Relaxed structures: Pt5Pd3

In Pt5Pd3, every Pd atom was replaced by Zn or Ag. Each began in the structure of Pt5Pd3, and the atoms and the lattice relaxed within its symmetry.

Pt5Pd3 (R-3m), relaxed in MS0 (VASP):
{"group": "R-3m", "cell": {"a": 5.481, "c": 13.46}, "sites": [["Pd", "9d", 0, 0.5, 0.5], ["Pt", "3a", 0, 0, 0], ["Pt", "3b", 0, 0, 0.5], ["Pt", "9e", 0, 0.5, 0]]}

Pt5Pd3 (R-3m), relaxed in r2SCAN+D3(BJ) (our DFT code):
{"group": "R-3m", "cell": {"a": 5.514, "c": 13.577}, "sites": [["Pd", "9d", 0, 0.5, 0.5], ["Pt", "3a", 0, 0, 0], ["Pt", "3b", 0, 0, 0.5], ["Pt", "9e", 0, 0.5, 0]]}

Pt5Pd3 (R-3m), relaxed in optB88-vdW (SIESTA):
{"group": "R-3m", "cell": {"a": 5.598, "c": 13.756}, "sites": [["Pd", "9d", 0, 0.5, 0.5], ["Pt", "3a", 0, 0, 0], ["Pt", "3b", 0, 0, 0.5], ["Pt", "9e", 0, 0.5, 0]]}

Pt5Zn3 (R-3m), relaxed in MS0 (VASP):
{"group": "R-3m", "cell": {"a": 5.446, "c": 13.232}, "sites": [["Pt", "3a", 0, 0, 0], ["Pt", "3b", 0, 0, 0.5], ["Pt", "9e", 0, 0.5, 0], ["Zn", "9d", 0, 0.5, 0.5]]}

Pt5Zn3 (R-3m), relaxed in r2SCAN+D3(BJ) (our DFT code):
{"group": "R-3m", "cell": {"a": 5.495, "c": 13.212}, "sites": [["Pt", "3a", 0, 0, 0], ["Pt", "3b", 0, 0, 0.5], ["Pt", "9e", 0, 0.5, 0], ["Zn", "9d", 0, 0.5, 0.5]]}

Pt5Zn3 (R-3m), relaxed in optB88-vdW (SIESTA):
{"group": "R-3m", "cell": {"a": 5.578, "c": 13.439}, "sites": [["Pt", "3a", 0, 0, 0], ["Pt", "3b", 0, 0, 0.5], ["Pt", "9e", 0, 0.5, 0], ["Zn", "9d", 0, 0.5, 0.5]]}

Pt5Ag3 (R-3m), relaxed in MS0 (VASP):
{"group": "R-3m", "cell": {"a": 5.514, "c": 13.929}, "sites": [["Ag", "9d", 0, 0.5, 0.5], ["Pt", "3a", 0, 0, 0], ["Pt", "3b", 0, 0, 0.5], ["Pt", "9e", 0, 0.5, 0]]}

Pt5Ag3 (R-3m), relaxed in r2SCAN+D3(BJ) (our DFT code):
{"group": "R-3m", "cell": {"a": 5.553, "c": 13.985}, "sites": [["Ag", "9d", 0, 0.5, 0.5], ["Pt", "3a", 0, 0, 0], ["Pt", "3b", 0, 0, 0.5], ["Pt", "9e", 0, 0.5, 0]]}

Pt5Ag3 (R-3m), relaxed in optB88-vdW (SIESTA):
{"group": "R-3m", "cell": {"a": 5.649, "c": 14.199}, "sites": [["Ag", "9d", 0, 0.5, 0.5], ["Pt", "3a", 0, 0, 0], ["Pt", "3b", 0, 0, 0.5], ["Pt", "9e", 0, 0.5, 0]]}

Pt5Ag3 (R-3m), held on the lattice of Pt5Pd3, relaxed in r2SCAN (our DFT code):
{"group": "R-3m", "cell": {"a": 5.539, "c": 13.647}, "sites": [["Ag", "9d", 0, 0.5, 0.5], ["Pt", "3a", 0, 0, 0], ["Pt", "3b", 0, 0, 0.5], ["Pt", "9e", 0, 0.5, 0]]}

Pt5Ag3 (R-3m), held on the lattice of Pt5Pd3, relaxed in PBEsol (our DFT code):
{"group": "R-3m", "cell": {"a": 5.507, "c": 13.534}, "sites": [["Ag", "9d", 0, 0.5, 0.5], ["Pt", "3a", 0, 0, 0], ["Pt", "3b", 0, 0, 0.5], ["Pt", "9e", 0, 0.5, 0]]}

Pt5Ag3 (R-3m), held on the lattice of Pt5Pd3, relaxed in MS0 (VASP):
{"group": "R-3m", "cell": {"a": 5.481, "c": 13.46}, "sites": [["Ag", "9d", 0, 0.5, 0.5], ["Pt", "3a", 0, 0, 0], ["Pt", "3b", 0, 0, 0.5], ["Pt", "9e", 0, 0.5, 0]]}

Pt5Ag3 (R-3m), held on the lattice of Pt5Pd3, relaxed in r2SCAN+D3(BJ) (our DFT code):
{"group": "R-3m", "cell": {"a": 5.513, "c": 13.579}, "sites": [["Ag", "9d", 0, 0.5, 0.5], ["Pt", "3a", 0, 0, 0], ["Pt", "3b", 0, 0, 0.5], ["Pt", "9e", 0, 0.5, 0]]}

Pt5Ag3 (R-3m), held on the lattice of Pt5Pd3, relaxed in optB88-vdW (SIESTA):
{"group": "R-3m", "cell": {"a": 5.598, "c": 13.757}, "sites": [["Ag", "9d", 0, 0.5, 0.5], ["Pt", "3a", 0, 0, 0], ["Pt", "3b", 0, 0, 0.5], ["Pt", "9e", 0, 0.5, 0]]}
